Relaxed structures from a DFT study of Ru on Zr's site in ZrO2 (Pca21)

They can include metastable forms and reference structures, such as a clean host or a free molecule. Learned potentials proposed many of the starting structures, and made any amorphous part.

A periodic cell (O128RuZr63, charge -3, atomic moments summing to 1 μB), relaxed in r2SCAN:
192
Lattice="0 10.1442 10.1948 0 10.1442 -10.1948 -10.5722 10.1442 0" pbc="T T T"
O -1.279 10.398 -8.952
O -3.876 15.029 -8.934
O -6.508 15.418 -8.931
O -9.151 20.14 -8.935
O -7.226 18.116 -8.355
O -1.985 13.093 -8.274
Zr -0.167 9.058 -7.733
Zr -2.791 11.313 -7.699
Zr -5.449 14.039 -7.674
Zr -8.099 16.424 -7.651
O -10.052 22.223 -7.539
O -1.41 10.336 -6.391
O -4.069 15.026 -6.383
O -6.713 15.393 -6.379
O -9.293 19.989 -6.363
O -0.704 7.955 -5.837
O -3.326 12.316 -5.789
O -5.98 13.024 -5.845
O -8.605 17.36 -5.785
O -3.347 17.394 -5.841
O -5.985 18.092 -5.833
O -0.69 13.146 -5.601
O -8.483 22.375 -5.575
Zr -10.366 21.509 -5.199
Zr -2.454 8.97 -5.129
Zr -5.111 11.332 -5.12
Zr -7.767 14.026 -5.1
Zr -2.497 14.041 -5.09
Zr -10.413 16.411 -5.097
Zr -5.123 16.394 -5.11
Zr -7.763 19.099 -5.116
O -6.497 10.304 -3.86
O -1.212 10.363 -3.866
O -1.202 5.241 -3.823
O -3.854 9.954 -3.845
O -9.123 15.026 -3.807
O -3.874 15.039 -3.815
O -6.499 15.402 -3.823
O -1.228 15.424 -3.821
O -9.161 20.096 -3.837
O -3.864 20.089 -3.84
O -6.509 20.482 -3.836
O -9.143 25.178 -3.807
O -1.929 7.966 -3.294
O -4.591 12.321 -3.264
O -7.197 13 -3.316
O -9.871 17.411 -3.272
O -4.588 17.415 -3.287
O -7.232 18.103 -3.264
O -1.931 18.072 -3.333
O -1.986 13.074 -3.198
O -9.895 22.461 -3.226
O -7.225 23.214 -3.205
Zr -2.788 6.252 -2.572
Zr -5.436 8.963 -2.576
Zr -0.157 8.988 -2.596
Zr -8.128 11.274 -2.597
Zr -2.8 11.33 -2.581
Zr -0.174 14.034 -2.569
Zr -2.809 16.419 -2.555
Zr -5.461 19.11 -2.565
Zr -8.11 21.486 -2.595
Zr -0.142 3.823 -2.509
Zr -5.482 14.022 -2.537
Zr -8.091 16.39 -2.543
O -1.548 20.325 -1.41
O -1.436 5.29 -1.286
O -4.039 9.947 -1.298
O -1.415 10.345 -1.305
O -6.644 10.373 -1.308
O -4.083 15.026 -1.27
O -9.369 15.061 -1.258
O -6.737 15.388 -1.271
O -1.434 15.41 -1.273
O -9.357 20.108 -1.299
O -4.131 20.122 -1.286
O -6.737 20.486 -1.294
O -9.362 25.16 -1.273
O -8.632 12.371 -0.92
O -5.992 7.964 -0.753
O -0.676 2.961 -0.687
O -3.351 7.271 -0.747
O -0.705 7.971 -0.74
O -3.345 12.329 -0.723
O -6.001 13.038 -0.673
O -0.703 13.043 -0.711
O -8.646 17.417 -0.725
O -3.365 17.417 -0.742
O -6.004 18.095 -0.732
O -0.695 18.081 -0.725
O -8.626 22.475 -0.718
O -3.343 22.464 -0.717
O -5.98 23.196 -0.713
O -8.593 27.491 -0.674
Zr -7.78 9.015 -0.051
Zr -2.434 3.869 -0.009
Zr -5.122 6.26 -0.024
Zr -2.473 8.965 -0.036
Zr -5.118 11.323 -0.032
Zr -7.859 13.949 0.045
Zr -2.483 14.04 -0.02
Zr -10.432 16.4 -0.008
Zr -5.139 16.389 -0.014
Zr -7.774 19.108 -0.031
Zr -2.468 19.144 -0.026
Zr -10.406 21.481 -0.035
Zr -5.137 21.482 -0.02
Zr -7.77 24.192 -0.024
Zr -10.395 26.557 0.001
Ru -10.091 11.747 0.411
O -6.498 10.336 1.241
O -1.221 10.34 1.241
O -9.154 20.105 1.238
O -1.238 5.28 1.256
O -3.857 9.961 1.254
O -9.176 15.039 1.317
O -3.857 15.035 1.269
O -6.509 15.406 1.282
O -1.216 15.408 1.276
O -3.898 20.086 1.252
O -6.517 20.478 1.254
O -9.142 25.17 1.286
O -4.576 7.268 1.799
O -1.94 7.955 1.798
O -4.602 12.332 1.836
O -1.947 13.032 1.813
O -9.858 17.413 1.816
O -4.582 17.397 1.823
O -7.226 18.102 1.816
O -1.921 18.112 1.815
O -9.872 22.475 1.809
O -4.587 22.468 1.823
O -7.22 23.176 1.8
O -9.864 27.573 1.832
O -7.281 13.068 1.921
Zr -2.801 6.239 2.517
Zr -5.453 8.968 2.519
Zr -0.167 8.959 2.505
Zr -2.812 11.33 2.525
Zr -5.448 14.044 2.545
Zr -0.162 14.038 2.534
Zr -8.089 16.391 2.541
Zr -2.793 16.418 2.532
Zr -5.447 19.109 2.516
Zr -8.089 21.473 2.507
Zr -0.165 3.838 2.58
Zr -8.118 11.319 2.576
O -1.412 5.263 3.805
O -4.057 9.953 3.805
O -6.673 10.325 3.805
O -1.421 10.32 3.779
O -4.059 15.032 3.815
O -6.693 15.421 3.826
O -1.43 15.405 3.82
O -9.341 20.091 3.762
O -4.056 20.101 3.799
O -6.704 20.48 3.795
O -9.372 25.169 3.83
O -9.325 14.996 3.851
O -0.694 7.948 4.338
O -0.717 13.02 4.337
O -8.627 22.482 4.319
O -3.334 12.322 4.371
O -5.951 13.057 4.401
O -8.633 17.393 4.369
O -3.345 17.411 4.361
O -5.98 18.1 4.351
Zr -10.407 21.455 5.034
Zr -2.469 8.948 5.074
Zr -5.117 11.324 5.076
Zr -7.742 14.04 5.121
Zr -2.465 14.03 5.09
Zr -10.408 16.396 5.1
Zr -5.114 16.402 5.08
Zr -7.757 19.101 5.058
O -1.215 10.342 6.311
O -9.165 20.101 6.275
O -3.848 15.032 6.359
O -6.488 15.407 6.368
O -9.858 22.479 6.818
O -4.595 12.331 6.915
O -1.94 13.025 6.926
O -9.866 17.405 6.93
O -4.572 17.404 6.907
O -7.213 18.093 6.892
Zr -2.798 11.306 7.633
Zr -5.432 14.036 7.639
Zr -0.155 9.011 7.67
Zr -8.1 16.422 7.653
O -9.165 19.907 8.773
O -4.056 15.036 8.907
O -6.699 15.409 8.912

A periodic cell (O128RuZr63, charge -1, atomic moments summing to 1 μB), relaxed in r2SCAN:
192
Lattice="0 10.1442 10.1948 0 10.1442 -10.1948 -10.5722 10.1442 0" pbc="T T T"
O -1.209 10.363 -8.97
O -3.863 15.023 -8.923
O -6.505 15.405 -8.919
O -9.157 20.097 -8.898
O -7.237 18.111 -8.364
O -1.947 13.058 -8.324
Zr -0.176 8.989 -7.688
Zr -2.789 11.323 -7.676
Zr -5.447 14.031 -7.654
Zr -8.099 16.407 -7.644
O -1.419 10.334 -6.386
O -4.074 15.028 -6.371
O -6.719 15.396 -6.369
O -9.352 20.092 -6.368
O -0.709 7.953 -5.821
O -3.343 12.326 -5.817
O -5.991 13.024 -5.82
O -0.701 13.04 -5.793
O -8.637 17.393 -5.81
O -3.363 17.409 -5.838
O -6.002 18.094 -5.83
O -8.629 22.473 -5.806
Zr -2.473 8.956 -5.112
Zr -5.12 11.323 -5.107
Zr -7.775 14.028 -5.093
Zr -2.485 14.024 -5.098
Zr -10.422 16.395 -5.086
Zr -5.127 16.399 -5.104
Zr -7.777 19.099 -5.106
Zr -10.407 21.471 -5.11
O -1.209 5.239 -3.797
O -3.858 9.949 -3.823
O -6.5 10.326 -3.823
O -1.219 10.329 -3.832
O -9.135 15.03 -3.812
O -3.859 15.03 -3.822
O -6.499 15.402 -3.821
O -1.213 15.389 -3.814
O -9.152 20.099 -3.821
O -3.864 20.09 -3.823
O -6.51 20.475 -3.823
O -9.146 25.174 -3.809
O -1.936 7.943 -3.279
O -4.578 12.33 -3.276
O -7.22 13.025 -3.267
O -1.943 13.023 -3.263
O -9.867 17.409 -3.271
O -4.585 17.405 -3.278
O -7.231 18.097 -3.278
O -1.924 18.065 -3.325
O -9.874 22.471 -3.27
O -7.233 23.173 -3.271
Zr -5.449 8.954 -2.556
Zr -0.168 8.958 -2.559
Zr -2.808 11.323 -2.558
Zr -5.452 14.029 -2.554
Zr -0.166 14.028 -2.55
Zr -8.096 16.396 -2.556
Zr -2.802 16.405 -2.557
Zr -5.46 19.102 -2.554
Zr -8.1 21.471 -2.557
Zr -0.156 3.824 -2.495
Zr -2.796 6.235 -2.545
Zr -8.124 11.325 -2.534
O -1.554 20.337 -1.376
O -4.074 9.956 -1.275
O -6.707 10.332 -1.274
O -1.434 10.324 -1.28
O -9.354 15.046 -1.265
O -4.073 15.023 -1.27
O -6.712 15.406 -1.274
O -1.434 15.393 -1.269
O -9.372 20.101 -1.273
O -4.138 20.111 -1.268
O -6.744 20.471 -1.27
O -9.361 25.171 -1.265
O -1.427 5.226 -1.25
O -0.687 2.827 -0.691
O -3.352 7.258 -0.729
O -0.719 7.944 -0.733
O -6 7.953 -0.725
O -3.353 12.328 -0.726
O -8.625 12.363 -0.737
O -5.992 13.031 -0.723
O -0.713 13.024 -0.723
O -8.647 17.41 -0.726
O -3.365 17.408 -0.743
O -6.01 18.091 -0.725
O -0.715 18.068 -0.725
O -8.645 22.48 -0.726
O -3.365 22.461 -0.721
O -6.005 23.171 -0.733
O -8.634 27.548 -0.72
Zr -2.444 3.831 0.007
Zr -5.122 6.246 -0.015
Zr -7.78 8.975 -0.017
Zr -2.489 8.958 -0.01
Zr -5.13 11.331 -0.009
Zr -7.773 14.042 -0.003
Zr -2.487 14.029 -0.006
Zr -10.415 16.397 -0.003
Zr -5.124 16.401 -0.012
Zr -7.778 19.099 -0.007
Zr -2.484 19.122 -0.018
Zr -10.416 21.472 -0.01
Zr -5.142 21.474 -0.006
Zr -7.773 24.18 -0.007
Zr -10.413 26.547 0.001
Ru -10.218 11.383 0.184
O -1.215 5.272 1.292
O -3.866 9.956 1.273
O -6.508 10.336 1.274
O -1.223 10.329 1.264
O -9.149 15.028 1.289
O -3.858 15.034 1.278
O -6.502 15.412 1.282
O -1.22 15.405 1.284
O -9.152 20.103 1.273
O -3.866 20.099 1.274
O -6.508 20.47 1.278
O -9.144 25.169 1.288
O -4.584 7.26 1.816
O -1.94 7.953 1.814
O -4.582 12.338 1.821
O -7.222 13.031 1.825
O -1.938 13.025 1.82
O -9.861 17.41 1.82
O -4.575 17.407 1.82
O -7.223 18.101 1.829
O -1.935 18.113 1.836
O -9.866 22.477 1.819
O -4.576 22.477 1.824
O -7.215 23.163 1.811
O -9.867 27.552 1.826
O -9.864 12.345 1.911
Zr -2.811 6.249 2.534
Zr -5.453 8.957 2.538
Zr -0.169 8.96 2.534
Zr -2.811 11.328 2.539
Zr -5.448 14.038 2.544
Zr -0.164 14.03 2.546
Zr -2.802 16.406 2.548
Zr -5.443 19.105 2.544
Zr -8.091 21.472 2.538
Zr -0.173 3.916 2.566
Zr -8.077 11.331 2.554
Zr -8.094 16.406 2.552
O -1.437 5.266 3.838
O -4.076 9.959 3.82
O -6.711 10.329 3.826
O -1.429 10.326 3.805
O -9.361 15.042 3.843
O -4.073 15.03 3.826
O -6.716 15.404 3.829
O -1.432 15.4 3.837
O -9.353 20.097 3.818
O -4.06 20.098 3.819
O -6.708 20.476 3.822
O -9.368 25.172 3.833
O -0.708 7.952 4.348
O -3.354 12.333 4.369
O -6 13.025 4.367
O -0.715 13.014 4.357
O -8.635 17.409 4.382
O -3.354 17.405 4.371
O -5.992 18.097 4.373
O -8.635 22.48 4.351
Zr -2.477 8.956 5.086
Zr -5.126 11.328 5.093
Zr -7.769 14.037 5.102
Zr -2.473 14.024 5.105
Zr -10.419 16.419 5.117
Zr -5.122 16.4 5.096
Zr -7.764 19.112 5.096
Zr -10.411 21.462 5.079
O -1.213 10.33 6.342
O -3.856 15.028 6.372
O -6.502 15.401 6.373
O -9.148 20.097 6.374
O -4.597 12.335 6.91
O -1.938 13.013 6.924
O -9.867 17.408 6.935
O -4.575 17.397 6.925
O -7.219 18.095 6.919
O -9.853 22.483 6.875
Zr -2.807 11.309 7.646
Zr -5.446 14.031 7.64
Zr -8.099 16.407 7.648
Zr -0.174 8.997 7.676
O -4.072 15.022 8.916
O -6.715 15.402 8.923
O -9.355 20.11 8.931

A periodic cell (O128RuZr63, charge +1, atomic moments summing to 2.8 μB), relaxed in r2SCAN:
192
Lattice="0 10.1442 10.1948 0 10.1442 -10.1948 -10.5722 10.1442 0" pbc="T T T"
O -1.089 10.396 -9.059
O -3.857 15.018 -8.921
O -6.503 15.403 -8.91
O -7.225 18.112 -8.368
O -1.933 13.055 -8.33
Zr -0.152 8.971 -7.68
Zr -2.804 11.352 -7.653
Zr -5.455 14.032 -7.638
Zr -8.089 16.391 -7.643
O -1.414 10.335 -6.426
O -4.072 15.027 -6.368
O -6.721 15.394 -6.36
O -9.338 20.103 -6.387
O -0.699 7.964 -5.843
O -3.357 12.325 -5.828
O -5.999 13.024 -5.809
O -0.711 13.023 -5.825
O -8.642 17.397 -5.821
O -3.368 17.411 -5.843
O -6.001 18.087 -5.828
O -8.646 22.491 -5.839
Zr -2.477 8.962 -5.122
Zr -5.13 11.319 -5.098
Zr -7.774 14.021 -5.093
Zr -2.488 14.02 -5.095
Zr -10.422 16.408 -5.102
Zr -5.129 16.393 -5.097
Zr -7.771 19.088 -5.096
Zr -10.409 21.467 -5.112
O -1.226 10.322 -3.85
O -1.204 5.249 -3.802
O -3.867 9.942 -3.824
O -6.513 10.335 -3.806
O -9.161 15.013 -3.809
O -3.863 15.019 -3.819
O -6.511 15.385 -3.815
O -1.218 15.374 -3.818
O -9.156 20.091 -3.828
O -3.863 20.08 -3.819
O -6.51 20.464 -3.814
O -9.145 25.167 -3.81
O -1.935 7.931 -3.3
O -4.586 12.325 -3.272
O -1.942 13.009 -3.276
O -9.862 17.392 -3.271
O -4.587 17.393 -3.276
O -7.231 18.081 -3.279
O -1.923 18.051 -3.338
O -9.872 22.466 -3.285
O -7.228 23.163 -3.279
O -7.243 13.018 -3.242
Zr -0.139 3.865 -2.576
Zr -5.448 8.946 -2.555
Zr -0.175 8.948 -2.569
Zr -2.814 11.317 -2.558
Zr -5.452 14.02 -2.551
Zr -0.164 14.017 -2.551
Zr -8.092 16.392 -2.556
Zr -2.805 16.389 -2.562
Zr -8.098 21.462 -2.555
Zr -2.788 6.236 -2.534
Zr -8.105 11.311 -2.545
Zr -5.458 19.096 -2.548
O -1.608 20.288 -1.404
O -4.086 9.95 -1.269
O -6.751 10.301 -1.26
O -1.437 10.305 -1.288
O -4.077 15.013 -1.266
O -6.704 15.407 -1.267
O -1.437 15.384 -1.27
O -9.377 20.081 -1.271
O -4.156 20.114 -1.26
O -6.755 20.462 -1.262
O -9.359 25.174 -1.266
O -1.411 5.116 -1.247
O -9.348 14.97 -1.248
O -0.731 7.898 -0.761
O -3.368 17.41 -0.757
O -8.651 27.586 -0.755
O -3.342 7.234 -0.721
O -5.99 7.946 -0.715
O -3.361 12.328 -0.727
O -6.028 13.008 -0.726
O -0.719 13.013 -0.726
O -8.643 17.374 -0.723
O -6.015 18.084 -0.725
O -0.726 18.054 -0.733
O -8.648 22.479 -0.733
O -3.336 22.465 -0.718
O -6 23.167 -0.731
O -0.623 2.638 -0.638
O -8.617 12.285 -0.604
Zr -2.507 3.843 0.043
Zr -5.126 6.236 -0.011
Zr -7.747 8.93 0.013
Zr -2.485 8.947 -0.011
Zr -5.122 11.325 0.001
Zr -2.489 14.027 -0.001
Zr -7.736 14.077 0.024
Zr -10.407 16.387 -0.001
Zr -5.115 16.403 -0.014
Zr -7.776 19.088 -0.001
Zr -2.503 19.099 -0.027
Zr -10.411 21.465 -0.009
Zr -5.146 21.47 0.001
Zr -7.773 24.172 -0.003
Zr -10.416 26.537 -0.012
Ru -10.183 11.402 0.184
O -1.221 5.27 1.289
O -9.104 10.032 1.272
O -3.848 9.954 1.276
O -6.473 10.329 1.299
O -1.215 10.323 1.258
O -9.151 15.021 1.303
O -3.853 15.043 1.285
O -6.501 15.401 1.278
O -1.214 15.419 1.287
O -9.141 20.101 1.282
O -3.824 20.128 1.28
O -6.492 20.462 1.284
O -9.143 25.176 1.286
O -4.58 7.254 1.813
O -1.934 7.954 1.815
O -9.879 12.345 1.833
O -4.576 12.343 1.816
O -7.225 13.04 1.842
O -1.931 13.031 1.827
O -9.859 17.406 1.808
O -4.555 17.424 1.802
O -7.215 18.092 1.834
O -1.921 18.148 1.837
O -9.862 22.476 1.824
O -4.57 22.494 1.82
O -7.216 23.16 1.819
O -9.836 27.583 1.797
Zr -2.815 6.267 2.544
Zr -0.161 8.961 2.536
Zr -2.801 11.328 2.54
Zr -2.793 16.416 2.549
Zr -8.088 21.468 2.549
Zr -0.187 3.957 2.586
Zr -5.422 8.949 2.553
Zr -8.008 11.336 2.599
Zr -5.43 14.039 2.561
Zr -0.159 14.03 2.55
Zr -8.093 16.414 2.567
Zr -5.437 19.104 2.551
O -1.434 5.26 3.833
O -4.063 9.964 3.825
O -6.696 10.32 3.844
O -1.419 10.334 3.803
O -4.064 15.037 3.834
O -6.71 15.403 3.832
O -1.428 15.403 3.838
O -9.352 20.094 3.838
O -4.063 20.105 3.824
O -6.706 20.474 3.833
O -9.358 25.176 3.833
O -9.368 15.049 3.851
O -0.712 7.948 4.342
O -3.349 12.336 4.376
O -6.004 13.009 4.361
O -0.701 13.026 4.384
O -8.638 17.41 4.382
O -3.353 17.414 4.363
O -5.989 18.099 4.377
O -8.633 22.471 4.372
Zr -2.476 8.96 5.078
Zr -5.117 11.324 5.107
Zr -7.766 14.041 5.103
Zr -2.476 14.026 5.106
Zr -10.422 16.425 5.131
Zr -5.116 16.402 5.106
Zr -7.766 19.107 5.101
Zr -10.41 21.463 5.09
O -1.215 10.326 6.337
O -3.846 15.027 6.385
O -6.499 15.394 6.376
O -9.143 20.078 6.415
O -4.588 12.335 6.912
O -1.912 13.014 6.947
O -9.868 17.4 6.932
O -4.566 17.388 6.941
O -7.206 18.084 6.913
O -9.844 22.472 6.918
Zr -2.813 11.307 7.64
Zr -5.449 14.025 7.643
Zr -8.099 16.398 7.637
Zr -0.213 8.971 7.665
O -4.073 15.013 8.93
O -6.72 15.403 8.928
O -9.493 20.215 8.977

A periodic cell (O128RuZr63, charge +3, atomic moments summing to 0.9 μB), relaxed in r2SCAN:
192
Lattice="0 10.1442 10.1948 0 10.1442 -10.1948 -10.5722 10.1442 0" pbc="T T T"
O -1.007 10.374 -9.129
O -3.871 15.03 -8.897
O -6.504 15.393 -8.904
O -1.894 13.022 -8.364
O -7.193 18.087 -8.353
Zr -0.124 8.95 -7.668
Zr -2.829 11.37 -7.614
Zr -5.46 14.031 -7.623
Zr -8.083 16.37 -7.642
O -1.406 10.33 -6.458
O -4.065 15.023 -6.355
O -6.71 15.395 -6.356
O -9.321 20.097 -6.384
O -0.694 7.964 -5.857
O -0.72 12.999 -5.855
O -8.661 22.5 -5.873
O -3.369 12.327 -5.824
O -6.002 13.015 -5.81
O -8.639 17.397 -5.829
O -3.361 17.409 -5.837
O -5.987 18.083 -5.809
Zr -2.482 8.965 -5.126
Zr -5.138 11.309 -5.086
Zr -7.763 14.021 -5.105
Zr -2.483 14.02 -5.086
Zr -10.411 16.415 -5.119
Zr -5.123 16.39 -5.083
Zr -7.759 19.078 -5.086
Zr -10.402 21.454 -5.111
O -1.225 10.313 -3.861
O -1.216 5.276 -3.826
O -3.869 9.933 -3.819
O -6.515 10.333 -3.789
O -9.159 15.013 -3.822
O -3.862 15.004 -3.808
O -6.51 15.374 -3.81
O -1.217 15.364 -3.819
O -9.151 20.079 -3.825
O -3.861 20.069 -3.816
O -6.503 20.455 -3.801
O -9.141 25.156 -3.807
O -1.932 7.926 -3.31
O -4.586 12.318 -3.269
O -7.236 13.009 -3.256
O -1.935 12.995 -3.282
O -9.857 17.378 -3.269
O -4.575 17.383 -3.265
O -1.91 18.039 -3.34
O -7.225 18.066 -3.272
O -9.861 22.458 -3.297
O -7.217 23.146 -3.283
Zr -0.132 3.929 -2.659
Zr -0.172 8.941 -2.567
Zr -8.066 11.325 -2.557
Zr -2.812 11.307 -2.55
Zr -8.082 16.39 -2.552
Zr -2.803 16.367 -2.559
Zr -2.789 6.239 -2.526
Zr -5.447 8.936 -2.548
Zr -5.441 14.017 -2.542
Zr -0.157 14.001 -2.547
Zr -5.452 19.088 -2.54
Zr -8.092 21.447 -2.546
O -1.623 20.269 -1.416
O -1.402 5.039 -1.252
O -4.096 9.944 -1.26
O -1.435 10.287 -1.287
O -4.069 15.004 -1.258
O -6.695 15.4 -1.264
O -1.43 15.375 -1.268
O -9.373 20.061 -1.257
O -4.154 20.117 -1.254
O -9.351 25.165 -1.265
O -6.793 10.283 -1.237
O -9.356 14.89 -1.235
O -6.752 20.45 -1.247
O -0.736 7.863 -0.773
O -3.365 17.4 -0.763
O -8.653 27.591 -0.767
O -3.332 7.217 -0.711
O -5.976 7.937 -0.712
O -3.361 12.324 -0.724
O -6.049 12.981 -0.738
O -0.713 12.999 -0.724
O -8.638 17.334 -0.715
O -0.727 18.048 -0.738
O -6.013 18.075 -0.721
O -8.64 22.468 -0.732
O -3.285 22.471 -0.725
O -5.979 23.153 -0.728
O -8.637 12.262 -0.588
O -0.661 2.454 -0.535
Zr -5.131 6.233 -0.003
Zr -2.479 8.941 -0.002
Zr -5.114 11.317 0.016
Zr -2.478 14.017 0.009
Zr -7.709 14.092 0.041
Zr -10.402 16.37 0.007
Zr -5.111 16.399 -0.005
Zr -7.773 19.07 0.01
Zr -2.516 19.077 -0.028
Zr -10.403 21.455 0.002
Zr -5.143 21.455 0.016
Zr -7.768 24.156 0.002
Zr -10.41 26.516 -0.015
Zr -2.573 3.892 0.072
Zr -7.711 8.879 0.058
Ru -10.187 11.374 0.144
O -1.231 5.256 1.288
O -9.059 10.039 1.28
O -3.83 9.951 1.285
O -6.441 10.308 1.32
O -1.201 10.311 1.264
O -9.157 14.989 1.317
O -3.845 15.041 1.292
O -6.499 15.392 1.285
O -1.205 15.418 1.288
O -9.125 20.091 1.304
O -3.787 20.146 1.289
O -6.474 20.45 1.296
O -9.142 25.166 1.283
O -9.848 12.289 1.75
O -4.564 7.253 1.814
O -1.919 7.953 1.822
O -4.563 12.342 1.816
O -7.214 13.018 1.824
O -1.921 13.028 1.836
O -9.858 17.392 1.804
O -4.539 17.434 1.792
O -7.208 18.079 1.841
O -1.899 18.155 1.83
O -9.856 22.465 1.839
O -4.554 22.517 1.807
O -7.213 23.151 1.831
O -9.81 27.585 1.78
Zr -0.144 8.958 2.55
Zr -2.786 11.326 2.542
Zr -0.155 14.022 2.55
Zr -2.785 16.42 2.545
Zr -0.188 3.962 2.602
Zr -2.808 6.282 2.563
Zr -5.394 8.939 2.573
Zr -7.966 11.317 2.617
Zr -5.42 14.033 2.568
Zr -8.093 16.405 2.576
Zr -5.435 19.088 2.567
Zr -8.085 21.462 2.57
O -1.419 5.244 3.826
O -4.045 9.963 3.833
O -1.405 10.337 3.809
O -4.058 15.036 3.84
O -6.706 15.392 3.835
O -1.422 15.401 3.831
O -4.07 20.107 3.834
O -9.347 25.172 3.827
O -6.678 10.308 3.862
O -9.366 15.041 3.858
O -9.352 20.088 3.879
O -6.712 20.461 3.851
O -0.714 7.939 4.346
O -3.344 12.334 4.381
O -6.008 12.992 4.352
O -0.688 13.033 4.41
O -8.639 17.406 4.382
O -3.354 17.415 4.36
O -5.994 18.091 4.385
O -8.632 22.461 4.406
Zr -2.47 8.965 5.071
Zr -5.112 11.319 5.116
Zr -7.763 14.034 5.106
Zr -2.482 14.027 5.099
Zr -10.415 16.417 5.134
Zr -5.117 16.398 5.113
Zr -7.77 19.092 5.124
Zr -10.412 21.467 5.111
O -1.219 10.316 6.337
O -3.841 15.021 6.396
O -6.496 15.385 6.378
O -9.147 20.067 6.491
O -4.574 12.333 6.915
O -9.863 17.388 6.931
O -4.558 17.383 6.948
O -7.194 18.069 6.915
O -1.881 13.011 6.951
O -9.845 22.47 6.983
Zr -2.813 11.303 7.62
Zr -5.452 14.021 7.643
Zr -8.092 16.385 7.637
Zr -0.252 8.926 7.654
O -4.08 15.007 8.947
O -6.72 15.392 8.934
O -9.548 20.235 9.093

A periodic cell (O64RuZr31, charge +4), relaxed in HSE06:
96
Lattice="10.5722 0 0 5.2861 -10.1442 0 5.2861 0 -10.1948" pbc="T T T"
Zr 16.034 -8.926 -10.142
Zr 13.458 -6.18 -10.149
Zr 18.534 -6.243 -10.095
Zr 8.213 -1.313 -10.084
Ru 11.002 -8.896 -10.033
O 20.297 -9.906 -9.245
O 14.821 -10.026 -8.876
O 12.003 -5.265 -8.868
O 17.281 -5.203 -8.881
O 9.35 -4.875 -8.892
O 14.644 -4.873 -8.906
O 6.898 -0.066 -8.932
O 12.187 -0.071 -8.861
O 11.34 -7.954 -8.536
O 11.374 -2.817 -8.497
O 16.628 -7.826 -8.415
O 8.734 -7.287 -8.405
O 13.967 -7.293 -8.422
O 6.088 -2.808 -8.434
O 14.003 -2.137 -8.396
O 8.741 -2.212 -8.329
Zr 13.227 -8.97 -7.568
Zr 15.683 -6.216 -7.585
Zr 10.38 -6.133 -7.561
Zr 7.771 -3.859 -7.604
Zr 13.062 -3.828 -7.624
Zr 5.182 -1.223 -7.625
Zr 10.532 -1.212 -7.571
Zr 18.293 -8.825 -7.529
O 9.174 -9.943 -6.506
O 9.15 -4.888 -6.36
O 14.403 -4.882 -6.351
O 6.543 -0.151 -6.396
O 14.475 -9.976 -6.338
O 6.49 -5.218 -6.348
O 11.77 -5.178 -6.324
O 11.79 -0.112 -6.278
O 12.457 -7.884 -5.934
O 9.819 -7.286 -5.888
O 7.189 -2.85 -5.852
O 12.467 -2.782 -5.901
O 4.57 -2.168 -5.871
O 7.168 -7.895 -5.777
O 15.108 -7.293 -5.846
O 9.861 -2.204 -5.834
Zr 10.754 -8.951 -5.128
Zr 8.108 -6.232 -5.075
Zr 13.356 -6.248 -5.075
Zr 5.433 -3.844 -5.088
Zr 8.087 -1.187 -5.103
Zr 13.374 -1.153 -5.099
Zr 15.991 -8.939 -5.007
Zr 10.746 -3.837 -5.023
O 9.339 -9.94 -3.861
O 14.621 -9.986 -3.838
O 6.695 -5.259 -3.816
O 12.036 -5.235 -3.779
O 9.369 -4.928 -3.817
O 14.645 -4.877 -3.823
O 6.687 -0.202 -3.83
O 11.999 -0.195 -3.693
O 11.292 -7.912 -3.365
O 8.679 -2.286 -3.366
O 3.37 -2.234 -3.364
O 8.648 -7.277 -3.296
O 13.989 -7.314 -3.303
O 6.016 -2.88 -3.291
O 6.028 -7.945 -3.19
O 11.308 -2.884 -3.25
Zr 5.133 -6.212 -2.662
Zr 13.001 -8.978 -2.566
Zr 7.823 -8.944 -2.585
Zr 7.769 -3.916 -2.57
Zr 5.083 -1.21 -2.564
Zr 10.434 -6.259 -2.544
Zr 13.065 -3.878 -2.517
Zr 10.276 -1.223 -2.545
O 8.812 -0.104 -1.44
O 8.956 -10.074 -1.263
O 9.154 -4.878 -1.265
O 6.502 -5.415 -1.234
O 11.763 -5.231 -1.232
O 3.868 -5.149 -1.241
O 6.302 -0.165 -1.224
O 6.152 -10.109 -1.075
O 12.53 -7.912 -0.771
O 9.806 -7.318 -0.79
O 7.194 -2.952 -0.791
O 1.912 -2.829 -0.761
O 4.538 -2.346 -0.804
O 9.84 -2.206 -0.734
O 7.23 -8.046 -0.567
O 4.645 -7.792 -0.59
Zr 5.466 -3.967 -0.001
Zr 10.734 -3.86 -0.008
Zr 7.985 -1.27 -0.024
